Relaxed structures: Mn2CoSi3

A uniaxial stress strained Mn2CoSi3 along [100]. Positive strain is tensile. Indices refer to the conventional cell of the ordered crystal (Cmmm). On the hexagonal axes of the simpler crystal in which Mn and Co aren't told apart, [100] is of the type <11-20>. The atoms and the rest of the lattice relaxed, so that the only stress is the imposed one.

Mn2CoSi3 (Cmmm), spin-polarized, relaxed in r2SCAN (VASP):
{"group": "Cmmm", "cell": {"a": 4.934, "b": 8.284, "c": 3.938}, "sites": [["Co", "2a", 0, 0, 0], ["Mn", "4e", 0.25, 0.25, 0], ["Si", "2b", 0, 0.5, 0], ["Si", "4j", 0, 0.1708, 0.5]]}

Mn2CoSi3 (Cmmm), +1.5% uniaxial strain along [100], spin-polarized, relaxed in r2SCAN (VASP):
{"group": "Cmmm", "cell": {"a": 5.008, "b": 8.243, "c": 3.93}, "sites": [["Co", "2a", 0, 0, 0], ["Mn", "4e", 0.25, 0.25, 0], ["Si", "2b", 0, 0.5, 0], ["Si", "4j", 0, 0.171, 0.5]]}

Mn2CoSi3 (Cmmm), +1.5% uniaxial strain along [100], spin-polarized, relaxed in PBEsol (VASP):
{"group": "Cmmm", "cell": {"a": 4.971, "b": 8.257, "c": 3.828}, "sites": [["Co", "2a", 0, 0, 0], ["Mn", "4e", 0.25, 0.25, 0], ["Si", "2b", 0, 0.5, 0], ["Si", "4j", 0, 0.1688, 0.5]]}

Mn2CoSi3 (Cmmm), +3% uniaxial strain along [100], spin-polarized, relaxed in r2SCAN (VASP):
{"group": "Cmmm", "cell": {"a": 5.082, "b": 8.203, "c": 3.922}, "sites": [["Co", "2a", 0, 0, 0], ["Mn", "4e", 0.25, 0.25, 0], ["Si", "2b", 0, 0.5, 0], ["Si", "4j", 0, 0.1711, 0.5]]}

Mn2CoSi3 (Cmmm), +3% uniaxial strain along [100], spin-polarized, relaxed in PBEsol (VASP):
{"group": "Cmmm", "cell": {"a": 5.045, "b": 8.212, "c": 3.817}, "sites": [["Co", "2a", 0, 0, 0], ["Mn", "4e", 0.25, 0.25, 0], ["Si", "2b", 0, 0.5, 0], ["Si", "4j", 0, 0.1699, 0.5]]}

Mn2CoSi3 (Cmmm), +4.5% uniaxial strain along [100], spin-polarized, relaxed in r2SCAN (VASP):
{"group": "Cmmm", "cell": {"a": 5.156, "b": 8.164, "c": 3.913}, "sites": [["Co", "2a", 0, 0, 0], ["Mn", "4e", 0.25, 0.25, 0], ["Si", "2b", 0, 0.5, 0], ["Si", "4j", 0, 0.1712, 0.5]]}

Mn2CoSi3 (Cmmm), +4.5% uniaxial strain along [100], spin-polarized, relaxed in PBEsol (VASP):
{"group": "Cmmm", "cell": {"a": 5.118, "b": 8.168, "c": 3.807}, "sites": [["Co", "2a", 0, 0, 0], ["Mn", "4e", 0.25, 0.25, 0], ["Si", "2b", 0, 0.5, 0], ["Si", "4j", 0, 0.1711, 0.5]]}

Mn2CoSi3 (Cmmm), +4.5% uniaxial strain along [100], other dimensions held, spin-polarized, relaxed in r2SCAN (VASP):
{"group": "Cmmm", "cell": {"a": 5.156, "b": 8.284, "c": 3.938}, "sites": [["Co", "2a", 0, 0, 0], ["Mn", "4e", 0.25, 0.25, 0], ["Si", "2b", 0, 0.5, 0], ["Si", "4j", 0, 0.1696, 0.5]]}

Mn2CoSi3 (Cmmm), +4.5% uniaxial strain along [100], other dimensions held, spin-polarized, relaxed in PBEsol (VASP):
{"group": "Cmmm", "cell": {"a": 5.118, "b": 8.302, "c": 3.838}, "sites": [["Co", "2a", 0, 0, 0], ["Mn", "4e", 0.25, 0.25, 0], ["Si", "2b", 0, 0.5, 0], ["Si", "4j", 0, 0.169, 0.5]]}
